Relaxed structures: TaNbCN

One point defect at a time was put into TaNbCN: Nb vacancy (6-fold site); Nb vacancy (3-fold site). The perfect cell has 36 atoms. Its lattice was held, and the atoms relaxed.

TaNbCN (P3), relaxed in PBE (VASP):
{"group": "P3", "cell": {"a": 5.279, "c": 5.925}, "sites": [["C", "3d", 0, 0.5996, 0.5], ["N", "3d", 0.3882, 0.3853, 0], ["Nb", "1a", 0, 0, 0.5002], ["Nb", "1b", "1/3", "2/3", 0.2543], ["Nb", "1b", "1/3", "2/3", 0.7455], ["Ta", "1a", 0, 0, 0.0003], ["Ta", "1c", "2/3", "1/3", 0.2534], ["Ta", "1c", "2/3", "1/3", 0.7464]]}

A neutral Nb vacancy (6-fold site) in TaNbCN (P3), 36-atom cell, relaxed in PBE (VASP):
{"group": "R3", "cell": {"a": 9.144, "c": 17.776}, "sites": [["C", "9b", 0.0596, 0.8629, 0.1686], ["C", "9b", 0.0684, 0.8605, 0.4984], ["C", "9b", 0.0738, 0.8737, 0.8315], ["N", "9b", 0.0729, 0.866, 0.3341], ["N", "9b", 0.078, 0.8745, 0.9993], ["N", "9b", 0.0825, 0.8646, 0.6695], ["Nb", "3a", 0, 0, 0.085], ["Nb", "3a", 0, 0, 0.2503], ["Nb", "3a", 0, 0, 0.4228], ["Nb", "3a", 0, 0, 0.7458], ["Nb", "3a", 0, 0, 0.9129], ["Nb", "9b", 0.0078, 0.3366, 0.1659], ["Ta", "9b", 0.0001, 0.3325, 0.668], ["Ta", "9b", 0.0053, 0.6676, 0.7501], ["Ta", "9b", 0.0064, 0.6707, 0.5816]]}

A neutral Nb vacancy (3-fold site) in TaNbCN (P3), 36-atom cell, relaxed in PBE (VASP):
{"group": "R3", "cell": {"a": 9.144, "c": 17.776}, "sites": [["C", "9b", 0.0383, 0.5195, 0.5005], ["C", "9b", 0.0613, 0.5308, 0.1665], ["C", "9b", 0.0652, 0.5322, 0.8332], ["N", "9b", 0.0758, 0.5365, 0.0008], ["N", "9b", 0.077, 0.5372, 0.3345], ["N", "9b", 0.0793, 0.5379, 0.6645], ["Nb", "3a", 0, 0, 0.165], ["Nb", "3a", 0, 0, 0.5009], ["Nb", "9b", 0.0041, 0.67, 0.0852], ["Nb", "9b", 0.0049, 0.6699, 0.2482], ["Ta", "3a", 0, 0, 0.004], ["Ta", "3a", 0, 0, 0.3365], ["Ta", "3a", 0, 0, 0.6601], ["Ta", "9b", 0.0033, 0.334, 0.0849], ["Ta", "9b", 0.0046, 0.3352, 0.2485]]}
